Relaxed structures: Ru3CuAl4

One point defect at a time was put into Ru3CuAl4: Cu vacancy; Al-on-Ru antisite (8-fold site); Ru vacancy (14-fold site). The perfect cell has 32 atoms. Its lattice was held, and the atoms relaxed.

A neutral Cu vacancy in Ru3CuAl4 (Pmmm), 32-atom cell, relaxed in r2SCAN (doubtful: the result may have an error that comes from the set-up or the analysis):
{"group": "Fmmm", "cell": {"a": 8.26, "b": 12.23, "c": 16.665}, "sites": [["Al", "16k", 0.25, 0.1265, 0.25], ["Al", "16m", 0, 0.1235, 0.3712], ["Al", "16m", 0, 0.1256, 0.13], ["Al", "16o", 0.2405, 0.1192, 0.5], ["Cu", "4a", 0, 0, 0], ["Cu", "8h", 0, 0.2448, 0], ["Ru", "8c", 0, 0.25, 0.25], ["Ru", "8i", 0, 0, 0.2509], ["Ru", "16j", 0.25, 0.25, 0.1154], ["Ru", "16n", 0.2466, 0, 0.1195]]}

A neutral Cu vacancy in Ru3CuAl4 (Pmmm), 32-atom cell, relaxed in PBEsol (doubtful: the result may have an error that comes from the set-up or the analysis):
{"group": "Fmmm", "cell": {"a": 8.246, "b": 12.208, "c": 16.632}, "sites": [["Al", "16k", 0.25, 0.1267, 0.25], ["Al", "16m", 0, 0.1232, 0.3717], ["Al", "16m", 0, 0.1257, 0.1298], ["Al", "16o", 0.239, 0.1185, 0.5], ["Cu", "4a", 0, 0, 0], ["Cu", "8h", 0, 0.2445, 0], ["Ru", "8c", 0, 0.25, 0.25], ["Ru", "8i", 0, 0, 0.2511], ["Ru", "16j", 0.25, 0.25, 0.1154], ["Ru", "16n", 0.2461, 0, 0.1201]]}

A neutral Al-on-Ru antisite (8-fold site) in Ru3CuAl4 (Pmmm), 32-atom cell, relaxed in r2SCAN:
{"group": "Fmmm", "cell": {"a": 8.26, "b": 12.23, "c": 16.665}, "sites": [["Al", "4a", 0, 0, 0], ["Al", "16k", 0.25, 0.122, 0.25], ["Al", "16m", 0, 0.1245, 0.3787], ["Al", "16m", 0, 0.1311, 0.1268], ["Al", "16o", 0.2399, 0.1312, 0.5], ["Cu", "8c", 0, 0.25, 0.25], ["Cu", "8i", 0, 0, 0.2499], ["Ru", "4b", 0, 0, 0.5], ["Ru", "8h", 0, 0.2423, 0], ["Ru", "16j", 0.25, 0.25, 0.1315], ["Ru", "16n", 0.242, 0, 0.1263]]}

A neutral Al-on-Ru antisite (8-fold site) in Ru3CuAl4 (Pmmm), 32-atom cell, relaxed in PBEsol:
{"group": "Fmmm", "cell": {"a": 8.246, "b": 12.208, "c": 16.632}, "sites": [["Al", "4a", 0, 0, 0], ["Al", "16k", 0.25, 0.122, 0.25], ["Al", "16m", 0, 0.1245, 0.3785], ["Al", "16m", 0, 0.131, 0.1271], ["Al", "16o", 0.2396, 0.1312, 0.5], ["Cu", "8c", 0, 0.25, 0.25], ["Cu", "8i", 0, 0, 0.2496], ["Ru", "4b", 0, 0, 0.5], ["Ru", "8h", 0, 0.2418, 0], ["Ru", "16j", 0.25, 0.25, 0.1314], ["Ru", "16n", 0.2423, 0, 0.1261]]}

A neutral Ru vacancy (14-fold site) in Ru3CuAl4 (Pmmm), 32-atom cell, relaxed in r2SCAN (doubtful: the result may have an error that comes from the set-up or the analysis):
{"group": "Fmm2", "cell": {"a": 8.26, "b": 12.23, "c": 16.665}, "sites": [["Al", "8c", 0, 0.122, 0.9962], ["Al", "8c", 0, 0.124, 0.501], ["Al", "8c", 0, 0.1253, 0.2499], ["Al", "8c", 0, 0.1266, 0.75], ["Al", "16e", 0.2468, 0.123, 0.8711], ["Al", "16e", 0.25, 0.1266, 0.6293], ["Cu", "8b", 0.25, 0.25, 0.4988], ["Cu", "8d", 0.2463, 0, 0.5025], ["Ru", "4a", 0, 0, 0.1134], ["Ru", "4a", 0, 0, 0.3825], ["Ru", "4a", 0, 0, 0.621], ["Ru", "8b", 0.25, 0.25, 0.2515], ["Ru", "8c", 0, 0.2494, 0.8829], ["Ru", "8c", 0, 0.2495, 0.1172], ["Ru", "8d", 0.2491, 0, 0.2495]]}

A neutral Ru vacancy (14-fold site) in Ru3CuAl4 (Pmmm), 32-atom cell, relaxed in PBEsol (doubtful: the result may have an error that comes from the set-up or the analysis):
{"group": "Fmm2", "cell": {"a": 8.246, "b": 12.208, "c": 16.632}, "sites": [["Al", "8c", 0, 0.1219, 0.9959], ["Al", "8c", 0, 0.1239, 0.5011], ["Al", "8c", 0, 0.1255, 0.2498], ["Al", "8c", 0, 0.1259, 0.7505], ["Al", "16e", 0.2458, 0.1225, 0.8713], ["Al", "16e", 0.25, 0.1267, 0.1291], ["Cu", "8b", 0.25, 0.25, 0.4986], ["Cu", "8d", 0.2459, 0, 0.5027], ["Ru", "4a", 0, 0, 0.1134], ["Ru", "4a", 0, 0, 0.3823], ["Ru", "4a", 0, 0, 0.6214], ["Ru", "8b", 0.25, 0.25, 0.2516], ["Ru", "8c", 0, 0.2495, 0.1174], ["Ru", "8c", 0, 0.2499, 0.3826], ["Ru", "8d", 0.2484, 0, 0.2492]]}
